Monoclinic TiRh2Al3 from first principles

TiRh2Al3 was built from TiCu2Al3 (Pm; itself made from Al by substitution) by replacing Cu by Rh.

The geometry is from r2SCAN (500 eV cutoff) under symmetry constraints. Values from the hybrid HSE06 follow a separate relaxation.

Computing times, on virtual CPUs of a shared AMD EPYC server
Method | k-points | One run
r2SCAN | 10×13×6 | 1.8 min on 1 CPU
r2SCAN+SOC | 10×13×6 | 2 min on 2 CPUs
HSE06 | 8×11×5 | 74 s on 4 CPUs
One run is the wall time to compute the 6-atom cell from scratch, at fixed geometry with those k-points, plus any analysis of its bands, orbitals and charges, which differs between methods.

The plasma energy is the unscreened one, from the bands' slopes on the Fermi surface, which was sampled on a fine grid of its own, and not on the k-mesh. It is not the plasmon's energy, which is shifted by transitions between bands. Among metals that have been measured, Drude fits to optical data mostly come within 10% of such values for simple and noble metals. They are up to about 40% lower for transition metals and their compounds, and lower still for strongly correlated ones. The mean over directions is a root mean square. The resistivity is only the part that phonons cause in a perfect, ordered crystal, by the Boltzmann equation with harmonic phonons and no thermal expansion. In tests, half of 74 compounds measured 1.1 to 2 times r2SCAN's value, or 1.2 to 2.1 times PBEsol's, in part from their defects. A quarter measured more, carbides often several times as much, and a few about a third less than was computed. The mean over directions is the inverse of the mean conductivity, and is near a polycrystal's value. HSE06 tends to make a metal's bands too wide and its moments too large, so a GGA is often nearer to measurement.

data_TiRh2Al3
_symmetry_space_group_name_H-M 'Pm'
_symmetry_Int_Tables_number 6
_cell_length_a 4.404
_cell_length_b 3.014
_cell_length_c 6.853
_cell_angle_alpha 90
_cell_angle_beta 106.08
_cell_angle_gamma 90
loop_
_atom_site_label
_atom_site_fract_x
_atom_site_fract_y
_atom_site_fract_z
Al1 0.8783 0 0.011
Al2 0.2644 0.5 0.3246
Al3 0.362 0 0.6679
Ti1 0.852 0.5 0.6668
Rh1 0.3638 0.5 0.973
Rh2 0.7796 0 0.3567

At 0 K, r2SCAN finds no imaginary vibration in a supercell of 144 atoms.

Property | r2SCAN | HSE06
Formation energy (eV/atom) | −0.699 | −0.804
Volume per atom (Å³) | 14.57 | 14.49
Resistivity from phonons at 300 K (mean over directions), in μΩ cm | 47.3 | n/a
Drude plasma energy (mean over directions), in eV | 3.11 | n/a

It has no band gap in r2SCAN, and the states at the Fermi level are mainly Ti d and Rh d. It has none in HSE06 either.